Relaxed structures: Y4BiAs2Se

One point defect at a time was put into Y4BiAs2Se: As vacancy (site 1 of 2); As vacancy (site 2 of 2); Y vacancy (next to 3 As, 2 Bi and 1 Se). The perfect cell has 32 atoms. Its lattice was held, and the atoms relaxed.

Y4BiAs2Se (P2/m), relaxed in r2SCAN+D3(BJ)-ATM:
{"group": "P2/m", "cell": {"a": 7.221, "b": 4.172, "c": 7.282, "beta": 109.27}, "sites": [["As", "1f", 0, 0.5, 0.5], ["As", "1g", 0.5, 0, 0.5], ["Bi", "1a", 0, 0, 0], ["Se", "1e", 0.5, 0.5, 0], ["Y", "2m", 0.2488, 0, 0.7337], ["Y", "2n", 0.2611, 0.5, 0.2691]]}

A neutral As vacancy (site 1 of 2) in Y4BiAs2Se (P2/m), 32-atom cell, relaxed in r2SCAN:
{"group": "C2/m", "cell": {"a": 14.505, "b": 16.751, "c": 8.43, "beta": 125.06}, "sites": [["As", "2c", 0, 0, 0.5], ["As", "4h", 0, 0.2511, 0.5], ["As", "8j", 0.2496, 0.1251, 0.4991], ["Bi", "8j", 0.2472, 0.3761, 0.9957], ["Se", "2a", 0, 0, 0], ["Se", "2b", 0, 0.5, 0], ["Se", "4g", 0, 0.2501, 0], ["Y", "4i", 0.2444, 0, 0.2622], ["Y", "4i", 0.2458, 0, 0.729], ["Y", "8j", 0.0066, 0.1247, 0.2671], ["Y", "8j", 0.0097, 0.3707, 0.2606], ["Y", "8j", 0.244, 0.2499, 0.729]]}

A neutral As vacancy (site 1 of 2) in Y4BiAs2Se (P2/m), 32-atom cell, relaxed in PBEsol:
{"group": "C2/m", "cell": {"a": 14.324, "b": 16.531, "c": 8.328, "beta": 125.06}, "sites": [["As", "2c", 0, 0, 0.5], ["As", "4h", 0, 0.251, 0.5], ["As", "8j", 0.2496, 0.1251, 0.499], ["Bi", "8j", 0.2474, 0.3761, 0.996], ["Se", "2a", 0, 0, 0], ["Se", "2b", 0, 0.5, 0], ["Se", "4g", 0, 0.25, 0], ["Y", "4i", 0.2434, 0, 0.2616], ["Y", "4i", 0.2464, 0, 0.7287], ["Y", "8j", 0.0069, 0.1247, 0.2661], ["Y", "8j", 0.0099, 0.3705, 0.2593], ["Y", "8j", 0.2445, 0.25, 0.7289]]}

A neutral As vacancy (site 1 of 2) in Y4BiAs2Se (P2/m), 32-atom cell, relaxed in r2SCAN+D3(BJ)-ATM:
{"group": "C2/m", "cell": {"a": 14.442, "b": 16.686, "c": 8.395, "beta": 125.03}, "sites": [["As", "2c", 0, 0, 0.5], ["As", "4h", 0, 0.2511, 0.5], ["As", "8j", 0.2496, 0.1251, 0.4991], ["Bi", "8j", 0.2473, 0.3761, 0.9958], ["Se", "2a", 0, 0, 0], ["Se", "2b", 0, 0.5, 0], ["Se", "4g", 0, 0.2503, 0], ["Y", "4i", 0.2451, 0, 0.2628], ["Y", "4i", 0.2459, 0, 0.7291], ["Y", "8j", 0.0066, 0.1248, 0.2666], ["Y", "8j", 0.0097, 0.3712, 0.261], ["Y", "8j", 0.2442, 0.2499, 0.7293]]}

A neutral As vacancy (site 2 of 2) in Y4BiAs2Se (P2/m), 32-atom cell, relaxed in r2SCAN:
{"group": "C2/m", "cell": {"a": 14.505, "b": 16.751, "c": 8.43, "beta": 125.06}, "sites": [["As", "2d", 0, 0.5, 0.5], ["As", "4h", 0, 0.2493, 0.5], ["As", "8j", 0.249, 0.1244, 0.4999], ["Bi", "2a", 0, 0, 0], ["Bi", "2b", 0, 0.5, 0], ["Bi", "4g", 0, 0.2496, 0], ["Se", "8j", 0.2491, 0.1243, 0.9988], ["Y", "4i", 0.242, 0.5, 0.7319], ["Y", "4i", 0.2457, 0, 0.7376], ["Y", "8j", 0.0039, 0.1272, 0.2677], ["Y", "8j", 0.0039, 0.3749, 0.2703], ["Y", "8j", 0.2413, 0.2496, 0.7322]]}

A neutral As vacancy (site 2 of 2) in Y4BiAs2Se (P2/m), 32-atom cell, relaxed in PBEsol:
{"group": "C2/m", "cell": {"a": 14.324, "b": 16.531, "c": 8.328, "beta": 125.06}, "sites": [["As", "2d", 0, 0.5, 0.5], ["As", "4h", 0, 0.2494, 0.5], ["As", "8j", 0.249, 0.1244, 0.4999], ["Bi", "2a", 0, 0, 0], ["Bi", "2b", 0, 0.5, 0], ["Bi", "4g", 0, 0.249, 0], ["Se", "8j", 0.2492, 0.1244, 0.9989], ["Y", "4i", 0.2417, 0.5, 0.733], ["Y", "4i", 0.2448, 0, 0.7377], ["Y", "8j", 0.0032, 0.3748, 0.27], ["Y", "8j", 0.0033, 0.1266, 0.2686], ["Y", "8j", 0.241, 0.2495, 0.7334]]}

A neutral As vacancy (site 2 of 2) in Y4BiAs2Se (P2/m), 32-atom cell, relaxed in r2SCAN+D3(BJ)-ATM:
{"group": "C2/m", "cell": {"a": 14.442, "b": 16.686, "c": 8.395, "beta": 125.03}, "sites": [["As", "2d", 0, 0.5, 0.5], ["As", "4h", 0, 0.2493, 0.5], ["As", "8j", 0.249, 0.1244, 0.5], ["Bi", "2a", 0, 0, 0], ["Bi", "2b", 0, 0.5, 0], ["Bi", "4g", 0, 0.2493, 0], ["Se", "8j", 0.2492, 0.1244, 0.999], ["Y", "4i", 0.242, 0.5, 0.7321], ["Y", "4i", 0.2451, 0, 0.7375], ["Y", "8j", 0.0037, 0.1268, 0.2681], ["Y", "8j", 0.0038, 0.3749, 0.27], ["Y", "8j", 0.2413, 0.2496, 0.7326]]}

A neutral Y vacancy (next to 3 As, 2 Bi and 1 Se) in Y4BiAs2Se (P2/m), 32-atom cell, relaxed in r2SCAN:
31
Lattice="4.8446 0 6.899 -7.2526 8.3755 0.0024 -7.2526 -8.3755 0.0024" pbc="T T T"
Bi -7.24 -0.014 0.013
Bi -7.24 4.202 0.013
Bi -7.183 -8.222 0.094
Bi -7.183 -4.341 0.094
Y -2.499 -4.213 1.817
Y -6.006 -2.138 1.849
Y -9.752 0.025 1.82
Y -2.419 0.018 1.831
Y -2.419 4.17 1.831
Y -6.006 6.326 1.849
Y -6.01 2.094 1.856
As -8.462 -2.088 3.444
As -1.209 -2.1 3.441
As -8.466 2.094 3.432
As -4.821 -4.168 3.461
As -4.833 -0.024 3.457
As -1.271 2.094 3.453
As -4.833 4.212 3.457
As -4.821 8.356 3.461
Y -3.683 -6.282 5.02
Y -7.226 -4.233 4.989
Y 0.027 0.046 4.986
Y -3.634 -2.154 5.092
Y -7.235 0.009 5.094
Y -3.672 2.094 5.059
Y -7.235 4.179 5.094
Y -3.634 6.342 5.092
Se -5.979 2.094 6.825
Se -6.039 -2.098 6.899
Se 1.214 -2.09 6.897
Se 1.196 2.094 6.881

A neutral Y vacancy (next to 3 As, 2 Bi and 1 Se) in Y4BiAs2Se (P2/m), 32-atom cell, relaxed in PBEsol:
31
Lattice="4.785 0 6.8167 -7.1621 8.2656 0.0015 -7.1621 -8.2656 0.0015" pbc="T T T"
Bi -7.156 -0.021 0.006
Bi -7.156 4.153 0.006
Bi -7.068 -8.058 0.131
Bi -7.068 -4.34 0.131
Y -2.469 -4.156 1.79
Y -5.921 -2.104 1.829
Y -9.631 0.023 1.791
Y -2.413 0.011 1.805
Y -5.923 2.066 1.836
Y -2.413 4.122 1.805
Y -5.921 6.237 1.829
As -4.779 -8.255 3.393
As -4.779 -4.143 3.393
As -8.36 -2.055 3.402
As -1.198 -2.077 3.401
As -4.767 -0.035 3.423
As -8.357 2.066 3.388
As -1.235 2.066 3.392
As -4.767 4.168 3.423
Y -7.13 -4.171 4.942
Y 0.032 0.038 4.941
Y -3.648 -6.199 4.954
Y -3.597 -2.15 5.03
Y -7.129 0.006 5.025
Y -3.629 2.066 4.99
Y -7.129 4.127 5.025
Y -3.597 6.283 5.03
Se -5.916 2.066 6.746
Se -5.961 -2.079 6.81
Se 1.201 -2.054 6.809
Se 1.179 2.066 6.8

A neutral Y vacancy (next to 3 As, 2 Bi and 1 Se) in Y4BiAs2Se (P2/m), 32-atom cell, relaxed in r2SCAN+D3(BJ)-ATM:
31
Lattice="4.822 0 6.8718 -7.2212 8.343 0.0041 -7.2212 -8.343 0.0041" pbc="T T T"
Bi -7.21 -0.015 0.014
Bi -7.21 4.187 0.014
Bi -7.147 -8.18 0.103
Bi -7.147 -4.335 0.103
Y -2.49 -4.197 1.808
Y -5.98 -2.129 1.843
Y -9.711 0.026 1.812
Y -2.412 0.017 1.823
Y -2.412 4.155 1.823
Y -5.98 6.301 1.843
Y -5.983 2.086 1.85
As -4.805 -4.159 3.443
As -8.427 -2.078 3.433
As -1.206 -2.094 3.428
As -4.812 -0.026 3.447
As -8.429 2.086 3.42
As -1.261 2.086 3.436
As -4.812 4.197 3.447
As -4.805 8.331 3.443
Y -3.67 -6.257 5.001
Y -7.195 -4.216 4.974
Y 0.026 0.045 4.97
Y -3.656 2.086 5.04
Y -3.62 -2.152 5.075
Y -7.202 0.008 5.076
Y -7.202 4.163 5.076
Y -3.62 6.323 5.075
Se -5.959 2.086 6.804
Se -6.014 -2.093 6.873
Se 1.207 -2.079 6.869
Se 1.189 2.086 6.855
